Relaxed structures: Li2AgF3

The crystal structure of Li2AgF3 was changed from P-3m1 to C2/m or Cmcm. The composition was held, and the atoms and the lattice relaxed within each structure's symmetry.

Li2AgF3 (P-3m1), unstable to distortion according to a learned potential, relaxed in PBE (VASP):
{"group": "P-3m1", "cell": {"a": 2.966, "c": 8.216}, "sites": [["Ag", "1a", 0, 0, 0], ["F", "1b", 0, 0, 0.5], ["F", "2d", "1/3", "2/3", 0.2231], ["Li", "2d", "1/3", "2/3", 0.6418]]}

Li2AgF3 (C2/m), unstable to distortion according to a learned potential, relaxed in PBE (VASP):
{"group": "C2/m", "cell": {"a": 5.435, "b": 9.423, "c": 5.496, "beta": 108.04}, "sites": [["Ag", "4g", 0, 0.3223, 0], ["F", "4i", 0.1958, 0, 0.7494], ["F", "8j", 0.2435, 0.3505, 0.6935], ["Li", "2a", 0, 0, 0], ["Li", "2d", 0, 0.5, 0.5], ["Li", "4h", 0, 0.1535, 0.5]]}
